Relaxed structures: CrFe2GaC

One point defect at a time was put into CrFe2GaC: Cr vacancy; Fe-on-Cr antisite. The perfect cell has 30 atoms. Its lattice was held, and the atoms relaxed.

A neutral Cr vacancy in CrFe2GaC (P4/mmm), 30-atom cell, spin-polarized, relaxed in r2SCAN:
{"group": "C2/m", "cell": {"a": 10.994, "b": 7.591, "c": 8.812, "beta": 110.83}, "sites": [["C", "4i", 0.0769, 0, 0.8428], ["C", "4i", 0.0849, 0.5, 0.8329], ["C", "4i", 0.247, 0, 0.5036], ["Cr", "2b", 0, 0.5, 0], ["Cr", "4i", 0.1639, 0, 0.6746], ["Cr", "4i", 0.1675, 0.5, 0.6634], ["Fe", "4f", 0.25, 0.25, 0.5], ["Fe", "4i", 0.083, 0, 0.3295], ["Fe", "4i", 0.0843, 0.5, 0.3317], ["Fe", "4i", 0.2436, 0, 0.0064], ["Fe", "8j", 0.0824, 0.2476, 0.8403], ["Ga", "4h", 0, 0.2494, 0.5], ["Ga", "8j", 0.1643, 0.2467, 0.1644]]}

A neutral Cr vacancy in CrFe2GaC (P4/mmm), 30-atom cell, spin-polarized, relaxed in PBEsol:
{"group": "C2/m", "cell": {"a": 10.655, "b": 7.421, "c": 8.499, "beta": 109.96}, "sites": [["C", "4i", 0.0758, 0, 0.8501], ["C", "4i", 0.0845, 0.5, 0.8327], ["C", "4i", 0.2477, 0, 0.5032], ["Cr", "2b", 0, 0.5, 0], ["Cr", "4i", 0.1648, 0, 0.6726], ["Cr", "4i", 0.1697, 0.5, 0.6667], ["Fe", "4f", 0.25, 0.25, 0.5], ["Fe", "4i", 0.0807, 0, 0.3307], ["Fe", "4i", 0.0827, 0.5, 0.3331], ["Fe", "4i", 0.2484, 0, 0.9987], ["Fe", "8j", 0.0841, 0.2472, 0.8341], ["Ga", "4h", 0, 0.2506, 0.5], ["Ga", "8j", 0.1609, 0.242, 0.1608]]}

A neutral Cr vacancy in CrFe2GaC (P4/mmm), 30-atom cell, spin-polarized, relaxed in r2SCAN+rVV10:
{"group": "C2/m", "cell": {"a": 10.951, "b": 7.566, "c": 8.774, "beta": 110.76}, "sites": [["C", "4i", 0.076, 0, 0.8446], ["C", "4i", 0.0848, 0.5, 0.8328], ["C", "4i", 0.2469, 0, 0.5041], ["Cr", "2b", 0, 0.5, 0], ["Cr", "4i", 0.1637, 0, 0.6752], ["Cr", "4i", 0.1668, 0.5, 0.6625], ["Fe", "4f", 0.25, 0.25, 0.5], ["Fe", "4i", 0.0829, 0, 0.3297], ["Fe", "4i", 0.0845, 0.5, 0.3313], ["Fe", "4i", 0.2435, 0, 0.0067], ["Fe", "8j", 0.0826, 0.2475, 0.8402], ["Ga", "4h", 0, 0.2491, 0.5], ["Ga", "8j", 0.1644, 0.2467, 0.1644]]}

A neutral Fe-on-Cr antisite in CrFe2GaC (P4/mmm), 30-atom cell, spin-polarized, relaxed in r2SCAN:
{"group": "C2/m", "cell": {"a": 10.994, "b": 7.591, "c": 8.812, "beta": 110.83}, "sites": [["C", "4i", 0.0803, 0, 0.838], ["C", "4i", 0.0844, 0.5, 0.8321], ["C", "4i", 0.2484, 0, 0.5036], ["Cr", "2b", 0, 0.5, 0], ["Cr", "4i", 0.1662, 0.5, 0.6616], ["Cr", "4i", 0.1676, 0, 0.6761], ["Fe", "2a", 0, 0, 0], ["Fe", "4f", 0.25, 0.25, 0.5], ["Fe", "4i", 0.0831, 0, 0.3346], ["Fe", "4i", 0.0835, 0.5, 0.3313], ["Fe", "4i", 0.2478, 0, 0.0054], ["Fe", "8j", 0.0833, 0.2502, 0.8359], ["Ga", "4h", 0, 0.2482, 0.5], ["Ga", "8j", 0.1661, 0.2487, 0.1657]]}

A neutral Fe-on-Cr antisite in CrFe2GaC (P4/mmm), 30-atom cell, spin-polarized, relaxed in PBEsol:
{"group": "C2/m", "cell": {"a": 10.655, "b": 7.421, "c": 8.499, "beta": 109.96}, "sites": [["C", "4i", 0.0821, 0, 0.8359], ["C", "4i", 0.083, 0.5, 0.8335], ["C", "4i", 0.2499, 0, 0.5003], ["Cr", "2b", 0, 0.5, 0], ["Cr", "4i", 0.1642, 0, 0.665], ["Cr", "4i", 0.1656, 0.5, 0.6659], ["Fe", "2a", 0, 0, 0], ["Fe", "4f", 0.25, 0.25, 0.5], ["Fe", "4i", 0.0837, 0.5, 0.3328], ["Fe", "4i", 0.0849, 0, 0.3298], ["Fe", "4i", 0.2494, 0, 0.001], ["Fe", "8j", 0.0823, 0.2497, 0.8352], ["Ga", "4h", 0, 0.2506, 0.5], ["Ga", "8j", 0.1669, 0.2496, 0.1664]]}

A neutral Fe-on-Cr antisite in CrFe2GaC (P4/mmm), 30-atom cell, spin-polarized, relaxed in r2SCAN+rVV10:
{"group": "C2/m", "cell": {"a": 10.951, "b": 7.566, "c": 8.774, "beta": 110.76}, "sites": [["C", "4i", 0.0802, 0, 0.8382], ["C", "4i", 0.0844, 0.5, 0.8321], ["C", "4i", 0.2484, 0, 0.5037], ["Cr", "2b", 0, 0.5, 0], ["Cr", "4i", 0.1663, 0.5, 0.6616], ["Cr", "4i", 0.1675, 0, 0.6761], ["Fe", "2a", 0, 0, 0], ["Fe", "4f", 0.25, 0.25, 0.5], ["Fe", "4i", 0.0831, 0, 0.3347], ["Fe", "4i", 0.0835, 0.5, 0.331], ["Fe", "4i", 0.2476, 0, 0.0057], ["Fe", "8j", 0.0834, 0.2503, 0.8362], ["Ga", "4h", 0, 0.2482, 0.5], ["Ga", "8j", 0.1661, 0.2487, 0.1657]]}
